Relaxed structures from a DFT study of Pt on Ge's site in GeTe (R3m)

They can include metastable forms and reference structures, such as a clean host or a free molecule. Learned potentials proposed many of the starting structures, and made any amorphous part.

A periodic cell (Ge49PtTe50, charge -2), relaxed in r2SCAN+rVV10:
100
Lattice="10.4285 -6.0209 -7.205 0 12.0418 -7.205 10.4285 6.0209 7.205" pbc="T T T"
Pt 10.472 6.383 -12.863
Ge 8.519 6.997 -11.096
Ge 12.288 7.005 -11.133
Ge 10.409 3.545 -10.792
Te 10.42 -1.128 -9.38
Te 4.176 9.677 -9.38
Te 8.349 9.677 -9.363
Te 12.493 9.676 -9.366
Te 16.669 9.673 -9.377
Te 8.314 2.457 -9.341
Te 12.516 2.461 -9.335
Te 6.25 6.047 -9.35
Te 10.411 6.019 -9.32
Te 14.603 6.044 -9.335
Ge 12.515 4.747 -7.254
Ge 8.336 4.75 -7.255
Ge 6.258 8.346 -7.275
Ge 14.589 8.341 -7.273
Ge 4.152 11.947 -7.251
Ge 8.333 11.919 -7.325
Ge 12.512 11.916 -7.33
Ge 10.417 1.154 -7.233
Ge 10.42 8.37 -7.242
Ge 16.701 11.945 -7.246
Te 10.397 -3.15 -5.849
Te 8.299 0.094 -5.773
Te 12.538 0.093 -5.772
Te 6.24 3.685 -5.756
Te 10.422 3.666 -5.76
Te 14.608 3.681 -5.764
Te 4.164 7.268 -5.795
Te 8.33 7.273 -5.763
Te 12.514 7.273 -5.767
Te 16.681 7.272 -5.79
Te 2.147 10.768 -5.772
Te 18.735 10.809 -5.778
Te 6.255 10.872 -5.797
Te 10.424 10.862 -5.819
Te 14.59 10.871 -5.796
Ge 6.287 -1.277 -3.628
Ge 14.56 -1.282 -3.628
Ge 10.423 -1.176 -3.554
Ge 4.102 2.328 -3.638
Ge 16.74 2.331 -3.641
Ge 8.317 2.377 -3.62
Ge 12.526 2.378 -3.615
Ge 2.088 5.964 -3.639
Ge 6.257 5.989 -3.623
Ge 10.422 5.972 -3.629
Ge 14.584 5.994 -3.635
Ge 18.751 5.958 -3.649
Ge 4.149 9.623 -3.621
Ge 8.344 9.575 -3.63
Ge 12.505 9.572 -3.639
Ge 16.693 9.616 -3.636
Ge 6.228 13.135 -3.612
Ge 14.616 13.14 -3.623
Ge 10.424 13.256 -3.62
Te 4.166 4.894 -2.159
Te 8.33 4.9 -2.154
Te 12.514 4.902 -2.154
Te 16.672 4.898 -2.167
Te 10.423 8.475 -2.166
Te 14.58 8.492 -2.158
Te 8.348 12.091 -2.155
Te 12.505 12.084 -2.163
Te 10.424 15.688 -2.179
Te 2.054 1.245 -2.121
Te 6.24 1.282 -2.143
Te 14.605 1.284 -2.143
Te 18.787 1.251 -2.125
Te 10.42 1.359 -2.119
Te 6.272 8.493 -2.141
Ge 2.167 3.608 -0.116
Ge 18.655 3.608 -0.144
Ge 6.196 10.817 -0.11
Ge 14.632 10.807 -0.086
Ge 8.349 14.346 -0.063
Ge 12.499 14.334 -0.083
Ge 6.254 3.535 -0.02
Ge 14.581 3.537 -0.027
Ge 10.425 3.573 0.016
Ge 4.192 7.201 -0.03
Ge 8.327 7.197 0.008
Ge 12.521 7.201 0.007
Ge 16.652 7.209 -0.028
Ge 10.421 10.754 0.004
Te 16.683 2.47 1.439
Te 10.426 13.278 1.429
Te 4.154 2.466 1.453
Te 8.333 2.459 1.46
Te 12.515 2.46 1.458
Te 6.26 6.093 1.481
Te 10.426 6.107 1.478
Te 14.587 6.097 1.48
Te 8.325 9.699 1.474
Te 12.521 9.701 1.478
Ge 8.338 4.723 3.544
Ge 12.506 4.73 3.545
Ge 10.419 8.363 3.581

A periodic cell (Ge49PtTe50, charge -4), relaxed in r2SCAN+rVV10:
100
Lattice="10.4285 -6.0209 -7.205 0 12.0418 -7.205 10.4285 6.0209 7.205" pbc="T T T"
Pt 10.636 6.164 -12.261
Ge 12.534 7.16 -11.09
Ge 8.736 6.992 -10.858
Ge 10.466 4.065 -10.818
Te 10.432 -1.087 -9.391
Te 12.555 2.557 -9.386
Te 14.588 6.041 -9.36
Te 12.471 9.646 -9.397
Te 4.22 9.681 -9.404
Te 8.41 9.675 -9.392
Te 16.65 9.672 -9.393
Te 8.289 2.512 -9.279
Te 6.223 6.014 -9.265
Te 10.364 6.047 -8.849
Ge 10.443 1.195 -7.273
Ge 6.33 1.287 -7.304
Ge 4.285 4.791 -7.288
Ge 6.292 8.344 -7.263
Ge 12.519 11.954 -7.287
Ge 12.547 4.729 -7.214
Ge 8.433 4.803 -7.218
Ge 14.585 8.359 -7.249
Ge 10.437 8.42 -7.137
Te 10.443 -3.334 -5.99
Te 2.34 10.792 -5.99
Te 18.675 10.856 -5.891
Te 8.34 0.101 -5.807
Te 12.542 0.098 -5.817
Te 4.183 7.267 -5.803
Te 16.676 7.29 -5.788
Te 6.306 10.889 -5.827
Te 10.43 10.92 -5.753
Te 14.578 10.877 -5.784
Te 6.206 3.667 -5.668
Te 10.447 3.664 -5.701
Te 14.648 3.671 -5.737
Te 8.32 7.287 -5.681
Te 12.534 7.272 -5.713
Ge 6.343 -1.273 -3.67
Ge 10.453 -1.273 -3.723
Ge 16.739 2.346 -3.665
Ge 4.198 2.354 -3.713
Ge 8.371 2.397 -3.69
Ge 6.283 6.003 -3.654
Ge 4.154 9.652 -3.723
Ge 14.56 -1.27 -3.644
Ge 12.537 2.376 -3.645
Ge 2.102 6.044 -3.649
Ge 10.433 5.993 -3.599
Ge 14.611 5.991 -3.635
Ge 18.778 6.068 -3.621
Ge 8.367 9.61 -3.605
Ge 12.51 9.573 -3.629
Ge 16.72 9.626 -3.622
Ge 14.66 13.121 -3.599
Ge 6.244 13.155 -3.631
Ge 10.439 13.289 -3.633
Te 2.074 1.268 -2.159
Te 6.3 1.287 -2.192
Te 10.444 1.302 -2.185
Te 14.601 1.278 -2.159
Te 18.789 1.257 -2.16
Te 4.172 4.91 -2.188
Te 16.693 4.902 -2.17
Te 6.284 8.496 -2.16
Te 14.579 8.474 -2.152
Te 8.347 12.109 -2.158
Te 12.505 12.075 -2.175
Te 10.428 15.71 -2.195
Te 8.322 4.889 -2.133
Te 12.521 4.897 -2.145
Te 10.43 8.484 -2.122
Ge 4.302 -0.046 -0.211
Ge 2.177 3.626 -0.184
Ge 18.7 3.605 -0.158
Ge 8.393 -0.096 -0.122
Ge 16.655 -0.073 -0.113
Ge 6.269 3.569 -0.061
Ge 4.181 7.251 -0.108
Ge 6.226 10.824 -0.091
Ge 8.352 14.442 -0.054
Ge 12.545 14.37 -0.106
Ge 10.455 3.547 -0.039
Ge 14.645 3.572 -0.003
Ge 8.32 7.223 -0.004
Ge 12.54 7.204 0.028
Ge 10.439 10.858 0.025
Te 4.119 2.446 1.427
Te 8.329 2.471 1.414
Te 12.533 2.457 1.443
Te 16.725 2.45 1.444
Te 6.234 6.092 1.448
Te 10.415 6.09 1.47
Te 14.613 6.093 1.478
Te 8.327 9.738 1.469
Te 12.495 9.727 1.495
Te 10.438 13.397 1.453
Ge 8.345 4.761 3.529
Ge 12.55 4.795 3.532
Ge 10.47 8.387 3.527

A periodic cell (Ge49PtTe50, charge -3, atomic moments summing to 0.6 μB), relaxed in r2SCAN+rVV10:
100
Lattice="10.4285 -6.0209 -7.205 0 12.0418 -7.205 10.4285 6.0209 7.205" pbc="T T T"
Pt 10.514 6.088 -12.39
Ge 8.649 7.018 -10.892
Ge 10.444 3.905 -10.849
Ge 12.264 7.043 -10.837
Te 10.446 -1.095 -9.405
Te 12.554 2.536 -9.389
Te 4.223 9.677 -9.414
Te 8.4 9.684 -9.387
Te 12.488 9.696 -9.367
Te 16.67 9.672 -9.404
Te 8.319 2.516 -9.346
Te 6.255 6.026 -9.343
Te 14.619 6.026 -9.348
Te 10.425 6.081 -8.969
Ge 10.454 1.171 -7.286
Ge 6.299 8.346 -7.287
Ge 14.608 8.344 -7.273
Ge 8.395 11.942 -7.322
Ge 12.52 11.948 -7.31
Ge 8.381 4.75 -7.208
Ge 12.539 4.737 -7.222
Ge 10.45 8.405 -7.144
Te 10.447 -3.37 -5.947
Te 2.301 10.786 -5.934
Te 18.641 10.818 -5.894
Te 8.35 0.089 -5.819
Te 12.546 0.087 -5.816
Te 6.249 3.678 -5.754
Te 14.644 3.674 -5.757
Te 4.199 7.268 -5.822
Te 16.696 7.277 -5.805
Te 6.307 10.879 -5.828
Te 10.443 10.911 -5.764
Te 14.59 10.877 -5.812
Te 10.448 3.657 -5.726
Te 8.335 7.278 -5.727
Te 12.552 7.271 -5.731
Ge 6.333 -1.273 -3.668
Ge 10.455 -1.261 -3.698
Ge 14.569 -1.278 -3.653
Ge 4.168 2.333 -3.69
Ge 16.748 2.341 -3.674
Ge 8.371 2.378 -3.668
Ge 12.542 2.376 -3.653
Ge 2.106 6.032 -3.662
Ge 18.797 6.037 -3.657
Ge 4.163 9.639 -3.716
Ge 16.728 9.626 -3.684
Ge 6.281 6.005 -3.627
Ge 10.446 5.986 -3.612
Ge 14.619 5.986 -3.645
Ge 8.375 9.587 -3.615
Ge 12.525 9.576 -3.638
Ge 6.246 13.146 -3.642
Ge 14.655 13.138 -3.65
Ge 10.447 13.279 -3.64
Te 2.088 1.257 -2.179
Te 6.288 1.282 -2.184
Te 10.447 1.302 -2.186
Te 14.613 1.283 -2.167
Te 18.81 1.255 -2.173
Te 4.172 4.904 -2.186
Te 8.351 4.892 -2.15
Te 12.535 4.89 -2.154
Te 16.716 4.901 -2.184
Te 6.287 8.492 -2.157
Te 14.601 8.48 -2.169
Te 8.355 12.095 -2.178
Te 12.529 12.082 -2.193
Te 10.45 15.709 -2.197
Te 10.444 8.484 -2.133
Ge 4.277 -0.057 -0.165
Ge 18.726 3.591 -0.154
Ge 16.648 -0.063 -0.142
Ge 2.178 3.596 -0.144
Ge 4.188 7.231 -0.094
Ge 16.738 7.251 -0.107
Ge 6.226 10.817 -0.111
Ge 14.693 10.818 -0.125
Ge 8.359 14.411 -0.083
Ge 12.552 14.388 -0.102
Ge 6.248 3.558 -0.01
Ge 10.446 3.555 -0.039
Ge 14.642 3.558 -0.025
Ge 8.336 7.211 -0.02
Ge 12.558 7.208 -0.004
Ge 10.448 10.835 -0.002
Te 4.145 2.448 1.445
Te 8.342 2.471 1.435
Te 12.541 2.47 1.431
Te 16.735 2.454 1.433
Te 6.252 6.095 1.449
Te 10.449 13.388 1.437
Te 10.438 6.097 1.451
Te 14.634 6.097 1.454
Te 8.353 9.731 1.456
Te 12.533 9.736 1.454
Ge 8.363 4.747 3.527
Ge 12.551 4.761 3.518
Ge 10.46 8.377 3.513

A periodic cell (Ge49PtTe50, charge -1, atomic moments summing to 0.7 μB), relaxed in r2SCAN+rVV10:
100
Lattice="10.4285 -6.0209 -7.205 0 12.0418 -7.205 10.4285 6.0209 7.205" pbc="T T T"
Ge 10.447 3.594 -10.886
Ge 8.375 7.155 -10.892
Ge 12.517 7.155 -10.888
Te 10.449 -1.144 -9.373
Te 8.361 2.483 -9.391
Te 12.532 2.482 -9.4
Te 6.279 6.083 -9.388
Te 10.439 6.079 -9.391
Te 14.606 6.082 -9.389
Te 4.189 9.703 -9.387
Te 8.366 9.677 -9.421
Te 12.521 9.673 -9.422
Te 16.705 9.694 -9.387
Ge 10.448 1.173 -7.254
Ge 6.276 8.379 -7.261
Ge 14.645 8.392 -7.257
Ge 8.384 11.977 -7.271
Ge 12.544 11.981 -7.268
Ge 8.396 -2.416 -7.199
Ge 12.515 -2.414 -7.196
Ge 8.351 4.775 -7.233
Ge 12.558 4.78 -7.248
Ge 10.461 8.397 -7.242
Ge 4.199 11.975 -7.246
Ge 16.728 11.983 -7.247
Te 2.01 10.96 -5.871
Te 18.922 10.973 -5.88
Te 8.351 0.095 -5.769
Te 12.543 0.095 -5.771
Te 6.233 3.669 -5.751
Te 10.447 3.684 -5.768
Te 14.651 3.679 -5.766
Te 4.171 7.306 -5.794
Te 8.354 7.282 -5.777
Te 12.547 7.287 -5.775
Te 16.733 7.31 -5.795
Te 6.275 10.886 -5.775
Te 10.455 10.883 -5.781
Te 14.639 10.895 -5.773
Te 10.449 -3.518 -5.741
Ge 10.45 -1.309 -3.755
Ge 6.286 -1.256 -3.653
Ge 14.622 -1.265 -3.65
Ge 4.176 9.616 -3.679
Ge 16.723 9.614 -3.668
Ge 6.271 13.2 -3.654
Ge 14.63 13.207 -3.652
Ge 4.149 2.331 -3.57
Ge 16.776 2.327 -3.578
Ge 8.382 2.381 -3.624
Ge 12.545 2.375 -3.62
Ge 2.103 5.974 -3.642
Ge 6.272 5.99 -3.632
Ge 10.455 6.01 -3.641
Ge 14.646 5.988 -3.634
Ge 18.814 5.983 -3.64
Ge 8.367 9.634 -3.635
Ge 12.542 9.634 -3.632
Ge 10.453 13.276 -3.639
Te 6.267 1.276 -2.156
Te 10.454 1.286 -2.162
Te 14.641 1.268 -2.157
Te 4.179 4.865 -2.161
Te 8.358 4.91 -2.17
Te 12.546 4.908 -2.171
Te 16.725 4.866 -2.167
Te 6.258 8.512 -2.181
Te 10.452 8.518 -2.164
Te 14.643 8.51 -2.172
Te 8.357 12.126 -2.18
Te 12.538 12.129 -2.175
Te 10.445 15.713 -2.171
Te 1.912 1.155 -2.01
Te 18.955 1.166 -2.028
Pt 0.045 0.139 -0.06
Ge 10.455 3.513 -0.098
Ge 6.307 10.802 -0.055
Ge 6.28 3.567 -0.04
Ge 14.629 3.571 -0.048
Ge 4.218 7.205 -0.049
Ge 8.373 7.191 -0.039
Ge 12.521 7.183 -0.036
Ge 16.682 7.197 -0.046
Ge 10.452 10.809 -0.043
Ge 14.597 10.792 -0.042
Ge 8.396 14.467 -0.034
Ge 12.527 14.464 -0.034
Te 8.37 2.45 1.41
Te 4.193 2.478 1.437
Te 12.532 2.452 1.407
Te 16.707 2.481 1.431
Te 6.286 6.099 1.44
Te 10.441 6.08 1.431
Te 14.604 6.091 1.438
Te 8.371 9.705 1.441
Te 12.511 9.699 1.444
Te 10.453 13.328 1.435
Ge 8.388 4.759 3.552
Ge 12.514 4.77 3.555
Ge 10.453 8.34 3.558

A periodic cell (Ge49PtTe50, charge +1, atomic moments summing to 0.7 μB), relaxed in r2SCAN+rVV10:
100
Lattice="10.4285 -6.0209 -7.205 0 12.0418 -7.205 10.4285 6.0209 7.205" pbc="T T T"
Ge 10.437 3.598 -10.883
Ge 8.36 7.18 -10.866
Ge 12.52 7.181 -10.86
Te 10.446 -1.154 -9.394
Te 8.359 2.471 -9.39
Te 12.522 2.472 -9.394
Te 6.265 6.076 -9.385
Te 10.43 6.074 -9.371
Te 14.605 6.082 -9.384
Te 4.191 9.71 -9.39
Te 8.349 9.672 -9.387
Te 12.532 9.668 -9.387
Te 16.687 9.691 -9.39
Ge 10.446 1.147 -7.281
Ge 6.255 8.398 -7.268
Ge 14.638 8.402 -7.251
Ge 8.403 4.79 -7.245
Ge 12.55 4.779 -7.246
Ge 10.461 8.405 -7.239
Ge 8.365 11.987 -7.238
Ge 12.544 11.995 -7.236
Te 10.435 -3.571 -5.863
Te 1.941 10.979 -5.938
Te 18.949 10.982 -5.914
Te 8.354 0.055 -5.796
Te 12.528 0.058 -5.793
Te 10.453 3.662 -5.782
Te 14.664 3.655 -5.751
Te 4.146 7.306 -5.807
Te 8.355 7.28 -5.79
Te 12.544 7.282 -5.777
Te 16.733 7.307 -5.798
Te 6.237 10.895 -5.78
Te 10.447 10.898 -5.756
Te 14.653 10.9 -5.769
Te 6.207 3.647 -5.744
Ge 6.286 -1.257 -3.668
Ge 10.445 -1.294 -3.668
Ge 14.614 -1.265 -3.662
Ge 4.358 2.456 -3.709
Ge 2.101 5.982 -3.662
Ge 10.446 5.989 -3.662
Ge 18.805 5.986 -3.66
Ge 8.361 9.626 -3.651
Ge 6.262 13.21 -3.661
Ge 14.626 13.219 -3.659
Ge 8.405 2.373 -3.638
Ge 12.533 2.368 -3.633
Ge 16.662 2.381 -3.611
Ge 6.295 6.015 -3.64
Ge 14.614 5.994 -3.638
Ge 4.182 9.617 -3.646
Ge 12.528 9.612 -3.645
Ge 16.705 9.607 -3.646
Ge 10.441 13.233 -3.628
Te 10.454 1.232 -2.189
Te 6.292 1.276 -2.193
Te 14.612 1.261 -2.171
Te 4.206 4.878 -2.191
Te 8.36 4.878 -2.188
Te 12.527 4.875 -2.184
Te 16.703 4.87 -2.183
Te 6.262 8.508 -2.175
Te 10.439 8.496 -2.185
Te 14.626 8.497 -2.169
Te 8.351 12.112 -2.185
Te 12.527 12.116 -2.188
Te 10.433 15.744 -2.162
Te 18.948 1.15 -2.068
Te 1.874 1.124 -2.015
Ge 4.192 -0.023 -0.077
Ge 16.706 -0.025 -0.065
Ge 10.444 3.541 -0.056
Ge 10.444 10.797 -0.059
Ge 8.39 14.43 -0.063
Ge 12.505 14.426 -0.077
Ge 2.102 3.609 -0.043
Ge 6.267 3.576 -0.044
Ge 14.622 3.569 -0.049
Ge 18.781 3.61 -0.042
Ge 4.201 7.197 -0.037
Ge 8.367 7.178 -0.036
Ge 12.518 7.176 -0.042
Ge 16.678 7.181 -0.044
Ge 6.305 10.809 -0.039
Ge 14.572 10.804 -0.045
Te 4.18 2.475 1.425
Te 8.348 2.452 1.413
Te 12.529 2.452 1.414
Te 16.702 2.472 1.423
Te 6.283 6.08 1.438
Te 10.436 6.059 1.42
Te 14.594 6.073 1.434
Te 8.37 9.676 1.432
Te 12.499 9.673 1.429
Te 10.446 13.307 1.426
Ge 8.352 4.751 3.529
Ge 12.517 4.769 3.54
Ge 10.445 8.36 3.537
Pt 10.437 6.1 6.951

A periodic cell (Ge49PtTe50, charge -1, atomic moments summing to 0.7 μB), relaxed in r2SCAN+rVV10:
100
Lattice="10.4285 -6.0209 -7.205 0 12.0418 -7.205 10.4285 6.0209 7.205" pbc="T T T"
Ge 10.449 3.637 -10.879
Ge 8.383 7.212 -10.877
Ge 12.515 7.212 -10.877
Te 10.453 -1.207 -9.381
Te 8.371 2.424 -9.393
Te 12.53 2.425 -9.396
Te 6.291 6.029 -9.395
Te 10.45 6.025 -9.387
Te 14.611 6.026 -9.397
Te 4.189 9.648 -9.393
Te 8.369 9.629 -9.414
Te 12.529 9.626 -9.411
Te 16.714 9.645 -9.393
Ge 6.26 8.438 -7.256
Ge 10.451 8.444 -7.254
Ge 14.644 8.44 -7.256
Ge 8.401 -2.364 -7.197
Ge 12.507 -2.361 -7.191
Ge 10.45 1.231 -7.235
Ge 8.339 4.818 -7.227
Ge 12.564 4.821 -7.229
Ge 2.101 8.479 -7.244
Te 2 10.925 -5.884
Te 18.92 10.931 -5.891
Te 10.451 -3.557 -5.756
Te 8.354 0.045 -5.765
Te 12.545 0.05 -5.76
Te 10.451 3.633 -5.766
Te 8.352 7.236 -5.784
Te 12.551 7.239 -5.785
Te 4.174 7.257 -5.789
Te 16.732 7.258 -5.792
Te 6.271 10.849 -5.791
Te 10.454 10.846 -5.792
Te 14.641 10.849 -5.789
Te 6.234 3.618 -5.749
Te 14.665 3.623 -5.747
Ge 10.448 -1.291 -3.748
Ge 4.163 9.656 -3.684
Ge 16.735 9.654 -3.678
Ge 10.452 13.309 -3.653
Ge 6.277 -1.195 -3.644
Ge 14.624 -1.197 -3.641
Ge 4.129 2.383 -3.564
Ge 8.372 2.429 -3.615
Ge 12.531 2.433 -3.611
Ge 16.778 2.383 -3.57
Ge 2.096 6.025 -3.637
Ge 6.264 6.041 -3.637
Ge 14.641 6.04 -3.634
Ge 18.807 6.024 -3.634
Ge 10.456 6.06 -3.633
Ge 8.358 9.675 -3.647
Ge 12.543 9.671 -3.645
Ge 6.269 13.254 -3.645
Ge 14.633 13.255 -3.642
Te 6.259 1.219 -2.166
Te 10.453 1.228 -2.176
Te 14.645 1.222 -2.168
Te 4.181 4.816 -2.169
Te 16.724 4.816 -2.168
Te 8.358 4.859 -2.173
Te 12.549 4.861 -2.166
Te 6.259 8.464 -2.194
Te 10.451 8.474 -2.18
Te 14.644 8.466 -2.19
Te 8.368 12.069 -2.189
Te 12.533 12.066 -2.188
Te 10.451 15.683 -2.157
Te 1.936 1.1 -2.004
Te 18.957 1.107 -2.017
Ge 8.375 0.005 -0.063
Ge 12.537 0.009 -0.06
Pt 0.032 0.121 -0.08
Ge 10.453 3.567 -0.089
Ge 4.185 0.002 -0.028
Ge 16.726 0.003 -0.03
Ge 6.277 3.622 -0.031
Ge 14.631 3.623 -0.034
Ge 8.374 7.241 -0.044
Ge 12.527 7.238 -0.045
Ge 16.678 7.249 -0.034
Ge 4.219 7.256 -0.034
Ge 6.305 10.853 -0.045
Ge 10.452 10.862 -0.037
Ge 14.596 10.854 -0.043
Ge 8.381 14.502 -0.04
Te 4.193 2.427 1.431
Te 8.376 2.406 1.412
Te 12.534 2.409 1.412
Te 16.714 2.428 1.429
Te 6.294 6.042 1.429
Te 10.452 6.025 1.401
Te 14.606 6.039 1.433
Te 8.376 9.655 1.432
Te 12.527 9.653 1.432
Te 10.454 13.275 1.421
Ge 8.397 4.824 3.565
Ge 12.506 4.825 3.568
Ge 10.453 8.39 3.583

A periodic cell (Ge49PtTe50, charge -2), relaxed in r2SCAN+rVV10:
100
Lattice="10.4285 -6.0209 -7.205 0 12.0418 -7.205 10.4285 6.0209 7.205" pbc="T T T"
Pt 10.453 6.326 -12.733
Ge 8.547 7.072 -11.02
Ge 12.296 7.074 -11.033
Ge 10.42 3.596 -10.807
Te 10.422 -1.19 -9.396
Te 8.316 2.398 -9.353
Te 12.528 2.399 -9.351
Te 6.246 5.991 -9.356
Te 14.603 5.99 -9.351
Te 4.182 9.631 -9.379
Te 8.368 9.625 -9.389
Te 12.476 9.629 -9.39
Te 16.661 9.632 -9.377
Te 10.422 5.951 -9.266
Ge 6.255 8.425 -7.261
Ge 14.586 8.425 -7.262
Ge 10.422 1.223 -7.243
Ge 8.324 4.81 -7.229
Ge 12.519 4.805 -7.226
Ge 10.42 8.429 -7.248
Te 10.41 -3.199 -5.85
Te 8.304 0.041 -5.799
Te 12.536 0.043 -5.793
Te 6.246 3.622 -5.765
Te 10.421 3.612 -5.755
Te 14.599 3.622 -5.768
Te 4.174 7.213 -5.803
Te 8.333 7.229 -5.771
Te 12.508 7.226 -5.771
Te 16.668 7.217 -5.802
Te 2.15 10.742 -5.794
Te 6.256 10.834 -5.796
Te 10.424 10.829 -5.805
Te 14.589 10.832 -5.795
Te 18.715 10.763 -5.791
Ge 4.161 9.652 -3.651
Ge 16.688 9.653 -3.658
Ge 6.291 -1.219 -3.619
Ge 10.42 -1.167 -3.605
Ge 14.552 -1.217 -3.618
Ge 4.103 2.369 -3.632
Ge 8.332 2.426 -3.604
Ge 12.509 2.426 -3.604
Ge 16.737 2.372 -3.633
Ge 2.095 6.023 -3.638
Ge 6.265 6.026 -3.638
Ge 10.421 6.023 -3.617
Ge 14.573 6.029 -3.64
Ge 18.747 6.023 -3.64
Ge 8.337 9.631 -3.628
Ge 12.51 9.63 -3.633
Ge 6.224 13.218 -3.612
Ge 14.62 13.219 -3.615
Ge 10.424 13.308 -3.637
Te 6.242 1.211 -2.159
Te 14.6 1.215 -2.158
Te 18.782 1.202 -2.151
Te 4.181 4.827 -2.183
Te 8.333 4.837 -2.151
Te 12.509 4.837 -2.151
Te 16.658 4.83 -2.187
Te 6.277 8.426 -2.161
Te 10.424 8.436 -2.162
Te 14.571 8.431 -2.167
Te 8.348 12.047 -2.17
Te 12.5 12.045 -2.173
Te 10.423 15.664 -2.152
Te 2.061 1.202 -2.147
Te 10.423 1.282 -2.109
Ge 8.341 -0.054 -0.098
Ge 12.503 -0.053 -0.101
Ge 2.158 3.677 -0.102
Ge 18.673 3.675 -0.114
Ge 6.192 10.858 -0.111
Ge 14.648 10.85 -0.104
Ge 8.342 14.404 -0.059
Ge 12.5 14.393 -0.069
Ge 4.147 -0.002 -0.034
Ge 16.701 -0.003 -0.032
Ge 6.26 3.595 -0.005
Ge 10.42 3.595 -0.001
Ge 14.582 3.594 -0.004
Ge 4.184 7.243 -0.034
Ge 8.334 7.236 0
Ge 12.512 7.234 0.001
Ge 16.657 7.246 -0.035
Ge 10.419 10.802 0.001
Te 4.146 2.408 1.443
Te 8.334 2.394 1.443
Te 12.506 2.394 1.444
Te 16.694 2.41 1.441
Te 10.421 13.234 1.431
Te 6.257 6.024 1.458
Te 10.423 6.032 1.467
Te 14.588 6.022 1.459
Te 8.325 9.636 1.456
Te 12.518 9.64 1.454
Ge 10.421 8.422 3.548
Ge 8.339 4.813 3.569
Ge 12.501 4.816 3.571

A periodic cell (Ge49PtTe50, charge -4), relaxed in r2SCAN+rVV10:
100
Lattice="10.4285 -6.0209 -7.205 0 12.0418 -7.205 10.4285 6.0209 7.205" pbc="T T T"
Pt 10.48 6.04 -12.33
Ge 10.444 4.011 -10.858
Ge 8.701 7.039 -10.877
Ge 12.192 7.057 -10.825
Te 10.447 -1.135 -9.402
Te 12.585 2.473 -9.363
Te 4.235 9.629 -9.409
Te 16.661 9.635 -9.396
Te 8.427 9.675 -9.357
Te 8.295 2.458 -9.338
Te 6.272 5.969 -9.334
Te 14.607 5.971 -9.347
Te 12.47 9.692 -9.328
Te 10.436 6.037 -8.883
Ge 6.328 1.278 -7.322
Ge 10.453 1.265 -7.258
Ge 6.304 8.438 -7.274
Ge 14.601 8.433 -7.263
Ge 8.342 4.832 -7.158
Ge 12.557 4.834 -7.167
Ge 10.449 8.482 -7.167
Te 10.445 -3.386 -5.97
Te 2.293 10.743 -5.98
Te 18.615 10.763 -5.955
Te 8.359 0.06 -5.808
Te 12.543 0.061 -5.808
Te 4.214 7.221 -5.823
Te 16.684 7.228 -5.805
Te 14.589 10.846 -5.807
Te 6.305 10.854 -5.816
Te 6.246 3.616 -5.744
Te 10.451 3.629 -5.714
Te 14.653 3.617 -5.74
Te 8.345 7.259 -5.723
Te 12.547 7.253 -5.72
Te 10.441 10.902 -5.738
Ge 10.455 -1.201 -3.682
Ge 4.148 2.405 -3.667
Ge 16.754 2.396 -3.655
Ge 4.168 9.668 -3.703
Ge 16.72 9.657 -3.679
Ge 10.442 13.33 -3.651
Ge 6.354 -1.206 -3.64
Ge 14.55 -1.205 -3.619
Ge 8.38 2.44 -3.641
Ge 12.528 2.433 -3.636
Ge 6.296 6.04 -3.636
Ge 10.446 6.036 -3.592
Ge 14.601 6.027 -3.636
Ge 2.123 6.111 -3.642
Ge 18.771 6.104 -3.631
Ge 12.523 9.642 -3.639
Ge 8.367 9.651 -3.633
Ge 6.213 13.223 -3.629
Ge 14.678 13.216 -3.633
Te 2.097 1.226 -2.177
Te 6.295 1.238 -2.198
Te 14.603 1.233 -2.178
Te 18.802 1.221 -2.168
Te 10.45 1.26 -2.169
Te 16.688 4.845 -2.188
Te 4.202 4.855 -2.193
Te 6.305 8.438 -2.173
Te 14.58 8.426 -2.17
Te 12.531 12.047 -2.191
Te 8.349 12.054 -2.182
Te 10.447 15.697 -2.168
Te 8.361 4.836 -2.14
Te 12.526 4.834 -2.138
Te 10.44 8.451 -2.141
Ge 4.25 0.04 -0.127
Ge 8.384 -0.035 -0.111
Ge 12.514 -0.05 -0.106
Ge 16.647 0.032 -0.118
Ge 2.138 3.688 -0.122
Ge 18.757 3.688 -0.124
Ge 4.151 7.298 -0.109
Ge 6.218 10.866 -0.106
Ge 14.698 10.863 -0.131
Ge 8.344 14.417 -0.119
Ge 12.56 14.402 -0.141
Ge 6.234 3.608 0.017
Ge 10.446 3.607 0.003
Ge 14.648 3.615 0.017
Ge 8.33 7.257 -0.005
Ge 12.554 7.256 0
Ge 10.45 10.888 0.004
Te 10.45 13.336 1.436
Te 4.126 2.402 1.452
Te 8.34 2.415 1.452
Te 12.542 2.42 1.457
Te 16.761 2.403 1.45
Te 6.251 6.037 1.454
Te 10.438 6.044 1.461
Te 14.625 6.04 1.454
Te 8.359 9.665 1.453
Te 12.529 9.666 1.45
Ge 8.354 4.836 3.537
Ge 12.552 4.835 3.528
Ge 10.456 8.469 3.527
